Relaxed structures: NbS2

Hydrostatic pressure was applied to NbS2. The atoms and the lattice relaxed at each pressure.

NbS2 (R3m), relaxed in vdW-DF-cx (SIESTA):
{"group": "R3m", "cell": {"a": 3.313, "c": 17.931}, "sites": [["Nb", "3a", 0, 0, 0.0001], ["S", "3a", 0, 0, 0.5787], ["S", "3a", 0, 0, 0.7544]]}

NbS2 (R3m), at 1 GPa, relaxed in r2SCAN+D3(BJ) (VASP):
{"group": "R3m", "cell": {"a": 3.319, "c": 17.865}, "sites": [["Nb", "3a", 0, 0, 0.0001], ["S", "3a", 0, 0, 0.5797], ["S", "3a", 0, 0, 0.7534]]}

NbS2 (R3m), at 1 GPa, relaxed in rev-vdW-DF2 (VASP):
{"group": "R3m", "cell": {"a": 3.311, "c": 17.762}, "sites": [["Nb", "3a", 0, 0, 0.0001], ["S", "3a", 0, 0, 0.5783], ["S", "3a", 0, 0, 0.7548]]}

NbS2 (R3m), at 1 GPa, relaxed in LDA (GPAW):
{"group": "R3m", "cell": {"a": 3.262, "c": 17.236}, "sites": [["Nb", "3a", 0, 0, 0.0002], ["S", "3a", 0, 0, 0.5765], ["S", "3a", 0, 0, 0.7564]]}

NbS2 (R3m), at 1 GPa, relaxed in vdW-DF-cx (SIESTA):
{"group": "R3m", "cell": {"a": 3.302, "c": 17.657}, "sites": [["Nb", "3a", 0, 0, 0.9999], ["S", "3a", 0, 0, 0.2443], ["S", "3a", 0, 0, 0.4227]]}

NbS2 (R3m), at 2 GPa, relaxed in r2SCAN+D3(BJ) (VASP):
{"group": "R3m", "cell": {"a": 3.309, "c": 17.64}, "sites": [["Nb", "3a", 0, 0, 0.0001], ["S", "3a", 0, 0, 0.5785], ["S", "3a", 0, 0, 0.7545]]}

NbS2 (R3m), at 2 GPa, relaxed in rev-vdW-DF2 (VASP):
{"group": "R3m", "cell": {"a": 3.301, "c": 17.555}, "sites": [["Nb", "3a", 0, 0, 0.0002], ["S", "3a", 0, 0, 0.5772], ["S", "3a", 0, 0, 0.7559]]}

NbS2 (R3m), at 2 GPa, relaxed in LDA (GPAW):
{"group": "R3m", "cell": {"a": 3.252, "c": 17.076}, "sites": [["Nb", "3a", 0, 0, 0.0003], ["S", "3a", 0, 0, 0.5756], ["S", "3a", 0, 0, 0.7573]]}

NbS2 (R3m), at 2 GPa, relaxed in vdW-DF-cx (SIESTA):
{"group": "R3m", "cell": {"a": 3.292, "c": 17.458}, "sites": [["Nb", "3a", 0, 0, 0.9998], ["S", "3a", 0, 0, 0.2433], ["S", "3a", 0, 0, 0.4237]]}

NbS2 (R3m), at 4 GPa, relaxed in r2SCAN+D3(BJ) (VASP):
{"group": "R3m", "cell": {"a": 3.291, "c": 17.306}, "sites": [["Nb", "3a", 0, 0, 0.0002], ["S", "3a", 0, 0, 0.5768], ["S", "3a", 0, 0, 0.7562]]}

NbS2 (R3m), at 4 GPa, relaxed in rev-vdW-DF2 (VASP):
{"group": "R3m", "cell": {"a": 3.282, "c": 17.247}, "sites": [["Nb", "3a", 0, 0, 0.9998], ["S", "3a", 0, 0, 0.2425], ["S", "3a", 0, 0, 0.4245]]}

NbS2 (R3m), at 4 GPa, relaxed in LDA (GPAW):
{"group": "R3m", "cell": {"a": 3.234, "c": 16.826}, "sites": [["Nb", "3a", 0, 0, 0.9997], ["S", "3a", 0, 0, 0.2413], ["S", "3a", 0, 0, 0.4258]]}

NbS2 (R3m), at 4 GPa, relaxed in vdW-DF-cx (SIESTA):
{"group": "R3m", "cell": {"a": 3.273, "c": 17.176}, "sites": [["Nb", "3a", 0, 0, 0.0002], ["S", "3a", 0, 0, 0.5747], ["S", "3a", 0, 0, 0.7583]]}
